Relaxed structures: PdCu

Films of PdCu with (110) faces were cut to different thicknesses. Each has the bulk's composition, and bare surfaces. The in-plane lattice was held at the bulk's, and all atoms relaxed.

The (110) surface of PdCu (Pm-3m), 6.3 Å film, relaxed in PBEsol:
6
Lattice="2.9616 0 0 0 4.1884 0 0 0 17.1884" pbc="T T F"
Pd 1.481 0 6.529
Cu 0 2.094 6.518
Cu 0 0 8.594
Pd 1.481 2.094 8.594
Pd 1.481 0 10.659
Cu 0 2.094 10.671

The (110) surface of PdCu (Pm-3m), 6.3 Å film, relaxed in r2SCAN:
6
Lattice="2.9798 0 0 0 4.214 0 0 0 17.1884" pbc="T T F"
Pd 1.49 0 6.512
Cu 0 2.107 6.513
Cu 0 0 8.594
Pd 1.49 2.107 8.594
Pd 1.49 0 10.676
Cu 0 2.107 10.675

The (110) surface of PdCu (Pm-3m), 10.5 Å film, relaxed in PBEsol:
10
Lattice="2.9616 0 0 0 4.1884 0 0 0 21.3767" pbc="T T F"
Pd 1.481 0 6.535
Cu 0 2.094 6.519
Cu 0 0 8.597
Pd 1.481 2.094 8.598
Pd 1.481 0 10.688
Cu 0 2.094 10.688
Cu 0 0 12.78
Pd 1.481 2.094 12.779
Pd 1.481 0 14.841
Cu 0 2.094 14.858

The (110) surface of PdCu (Pm-3m), 10.5 Å film, relaxed in r2SCAN:
10
Lattice="2.9798 0 0 0 4.214 0 0 0 21.3767" pbc="T T F"
Pd 1.49 0 6.503
Cu 0 2.107 6.504
Cu 0 0 8.579
Pd 1.49 2.107 8.588
Pd 1.49 0 10.688
Cu 0 2.107 10.688
Cu 0 0 12.798
Pd 1.49 2.107 12.788
Pd 1.49 0 14.874
Cu 0 2.107 14.872

The (110) surface of PdCu (Pm-3m), 14.7 Å film, relaxed in PBEsol:
14
Lattice="2.9616 0 0 0 4.1884 0 0 0 25.5651" pbc="T T F"
Pd 1.481 0 6.532
Cu 0 2.094 6.516
Cu 0 0 8.595
Pd 1.481 2.094 8.595
Pd 1.481 0 10.688
Cu 0 2.094 10.689
Cu 0 0 12.783
Pd 1.481 2.094 12.783
Pd 1.481 0 14.877
Cu 0 2.094 14.876
Cu 0 0 16.97
Pd 1.481 2.094 16.97
Pd 1.481 0 19.033
Cu 0 2.094 19.049

The (110) surface of PdCu (Pm-3m), 14.7 Å film, relaxed in r2SCAN:
14
Lattice="2.9798 0 0 0 4.214 0 0 0 25.5651" pbc="T T F"
Pd 1.49 0 6.486
Cu 0 2.107 6.493
Cu 0 0 8.563
Pd 1.49 2.107 8.577
Pd 1.49 0 10.673
Cu 0 2.107 10.681
Cu 0 0 12.783
Pd 1.49 2.107 12.783
Pd 1.49 0 14.892
Cu 0 2.107 14.885
Cu 0 0 17.002
Pd 1.49 2.107 16.988
Pd 1.49 0 19.079
Cu 0 2.107 19.072

The (110) surface of PdCu (Pm-3m), 18.8 Å film, relaxed in PBEsol:
18
Lattice="2.9616 0 0 0 4.1884 0 0 0 29.7535" pbc="T T F"
Pd 1.481 0 6.533
Cu 0 2.094 6.518
Cu 0 0 8.595
Pd 1.481 2.094 8.596
Pd 1.481 0 10.687
Cu 0 2.094 10.69
Cu 0 0 12.782
Pd 1.481 2.094 12.783
Pd 1.481 0 14.877
Cu 0 2.094 14.877
Cu 0 0 16.972
Pd 1.481 2.094 16.971
Pd 1.481 0 19.066
Cu 0 2.094 19.064
Cu 0 0 21.159
Pd 1.481 2.094 21.157
Pd 1.481 0 23.221
Cu 0 2.094 23.236

The (110) surface of PdCu (Pm-3m), 18.8 Å film, relaxed in r2SCAN:
18
Lattice="2.9798 0 0 0 4.214 0 0 0 29.7535" pbc="T T F"
Pd 1.49 0 6.473
Cu 0 2.107 6.479
Cu 0 0 8.549
Pd 1.49 2.107 8.564
Pd 1.49 0 10.658
Cu 0 2.107 10.669
Cu 0 0 12.767
Pd 1.49 2.107 12.771
Pd 1.49 0 14.877
Cu 0 2.107 14.877
Cu 0 0 16.986
Pd 1.49 2.107 16.982
Pd 1.49 0 19.095
Cu 0 2.107 19.085
Cu 0 0 21.204
Pd 1.49 2.107 21.189
Pd 1.49 0 23.28
Cu 0 2.107 23.274
